Relaxed structures: HfWO4

Biaxial strain was applied to HfWO4 in the (001) plane. Positive strain is tensile. Indices refer to the conventional cell of the ordered crystal (P21). The atoms and the rest of the lattice relaxed, so that the only stress is the imposed one.

HfWO4 (P21), -1.5% biaxial strain in the (001) plane, relaxed in PBE (VASP):
{"group": "P2_1", "cell": {"a": 5.0, "b": 4.966, "c": 5.442, "beta": 102.43}, "sites": [["Hf", "2a", 0.2729, 0.0479, 0.9477], ["O", "2a", 0.0464, 0.1882, 0.6088], ["O", "2a", 0.0721, 0.3158, 0.1231], ["O", "2a", 0.4235, 0.7498, 0.7311], ["O", "2a", 0.4333, 0.7524, 0.2328], ["W", "2a", 0.2986, 0.4459, 0.4581]]}

HfWO4 (P21), +1.5% biaxial strain in the (001) plane, relaxed in PBE (VASP):
{"group": "P2_1", "cell": {"a": 5.154, "b": 5.117, "c": 5.248, "beta": 102.37}, "sites": [["Hf", "2a", 0.2768, 0.048, 0.9499], ["O", "2a", 0.0507, 0.1724, 0.5887], ["O", "2a", 0.0669, 0.3268, 0.1072], ["O", "2a", 0.4405, 0.7531, 0.2408], ["O", "2a", 0.4407, 0.7493, 0.7338], ["W", "2a", 0.2808, 0.4504, 0.4575]]}

HfWO4 (P21), +3% biaxial strain in the (001) plane, relaxed in PBE (VASP):
{"group": "P2_1", "cell": {"a": 5.182, "b": 5.193, "c": 5.231, "beta": 102.68}, "sites": [["Hf", "2a", 0.0506, 0.9518, 0.723], ["O", "2a", 0.1021, 0.1686, 0.0661], ["O", "2a", 0.243, 0.7471, 0.4433], ["O", "2a", 0.2651, 0.2511, 0.5543], ["O", "2a", 0.4175, 0.832, 0.9482], ["W", "2a", 0.4568, 0.0494, 0.2774]]}

HfWO4 (P21), +3% biaxial strain in the (001) plane, other dimensions held, relaxed in PBE (VASP):
{"group": "P2_1", "cell": {"a": 5.232, "b": 5.193, "c": 5.335, "beta": 102.58}, "sites": [["Hf", "2a", 0.2752, 0.0476, 0.9489], ["O", "2a", 0.0505, 0.1733, 0.5918], ["O", "2a", 0.067, 0.3264, 0.11], ["O", "2a", 0.4446, 0.7487, 0.7343], ["O", "2a", 0.4462, 0.7534, 0.2411], ["W", "2a", 0.279, 0.4505, 0.4568]]}
